Crystal record: LaZrBi (P4/nmm)

LaZrBi was built from ScZrBi (P4/nmm) by replacing Sc by La.

PBEsol: plane-wave DFT (our DFT code), gave the structure
HSE06: hybrid DFT (our DFT code), relaxed for itself
MACE-MPA-0: machine-learned potential, relaxed for itself
r2SCAN: meta-GGA DFT (our DFT code), relaxed for itself

Computing times, on virtual CPUs of a shared Intel Xeon server
Method | k-points | One run
PBEsol (our DFT code) | 9×9×5 | 2.5 min on 1 CPU
r2SCAN (our DFT code) | 9×9×5 | 95 s on 1 CPU
HSEsol (our DFT code) | 7×7×4 | 2.3 min on 4 CPUs
HSE06 (our DFT code) | 7×7×4 | 2.3 min on 4 CPUs
MACE-MPA-0 | n/a | under 1 s on 1 CPU
One run is the wall time to compute the 6-atom cell from scratch, at fixed geometry with those k-points, plus any analysis of its bands, orbitals and charges, which differs between methods.

HSE06 tends to make a metal's bands too wide and its moments too large, so a GGA is often nearer to measurement. The density of states is a broadened average over interpolated bands, and can be 20% or more from the value at the Fermi level itself.

Property | PBEsol | HSE06 | MACE-MPA-0 | r2SCAN
Formation energy (eV/atom) | −0.641 | −0.760 | −0.592 | −0.732
Volume per atom (Å³) | 28.37 | 29.21 | 29.37 | 29.55
Bulk modulus (GPa) | 74 | 73 | 66 | 71
Density of states at E_F (states/eV per atom) | 1.02 | 0.72 | n/a | 0.93
Shear modulus (GPa) | 27 | 36 | 20 | 32
Debye temperature from elasticity (K) | 196 | 223 | 168 | 212
Highest phonon at Γ (cm⁻¹) | 199 | 203 | 145 | 197

It has no band gap in PBEsol, and the states at the Fermi level are mainly La d and Zr d. It has none in HSEsol or HSE06 either. Local-orbital vdW-DF2 in the program SIESTA disagrees on the volume per atom, giving 31.98 Å³.

At 0 K, PBEsol finds no imaginary vibration at the zone centre.

The crystal is tetragonal (P4/nmm). Its primitive cell in extended XYZ format, in Å:
6
Lattice="4.441 0 0 0 4.441 0 0 0 8.6318" pbc="T T T"
La 2.221 0 3.038
La 0 2.221 5.594
Zr 0 0 0
Zr 2.221 2.221 0
Bi 2.221 0 6.48
Bi 0 2.221 2.151